Computed properties of Hf2Zr2TiN5 (Immm)

The starting structure is that of HfN (Fm-3m), with 2/5 of the Hf replaced by Zr and 1/5 of the Hf replaced by Ti in one ordered arrangement.

Method
Structure relaxed by PBEsol in the program Quantum ESPRESSO. Relaxed separately: the machine-learned potential PET-OMat-S.

Computing times, on virtual CPUs of a shared server
Method | k-points | One run
PBEsol (Quantum ESPRESSO) | 10×10×10 | 2.5 min on 16 CPUs
r2SCAN (VASP) | 10×10×10 | not given
PET-OMat-S | n/a | under 1 s on 1 CPU
One run is the wall time to compute the 10-atom cell from scratch, at fixed geometry with those k-points, plus any analysis of its bands, orbitals and charges, which differs between methods.

The density of states is a broadened average over interpolated bands, and can be 20% or more from the value at the Fermi level itself.

Structure
data_Hf2Zr2TiN5
_symmetry_space_group_name_H-M 'Immm'
_symmetry_Int_Tables_number 71
_cell_length_a 3.161
_cell_length_b 4.476
_cell_length_c 15.815
_cell_angle_alpha 90
_cell_angle_beta 90
_cell_angle_gamma 90
loop_
_atom_site_label
_atom_site_fract_x
_atom_site_fract_y
_atom_site_fract_z
N1 0 0.5 0.2023
N2 0.5 0 0.0971
N3 0 0.5 0
Ti1 0 0 0
Zr1 0 0 0.4025
Hf1 0 0 0.1977

Properties
Property | PBEsol | PET-OMat-S
Formation energy (eV/atom) | −1.933 | −1.784
Volume per atom (Å³) | 11.19 | 11.51
Bulk modulus (GPa) | n/a | 242
Density of states at E_F (states/eV per atom) | 0.33 | n/a

It has no band gap in PBEsol, and the states at the Fermi level are mainly Ti d, Zr d and Hf d.

Stability
At 0 K, PET-OMat-S finds no imaginary vibration in a supercell of 80 atoms.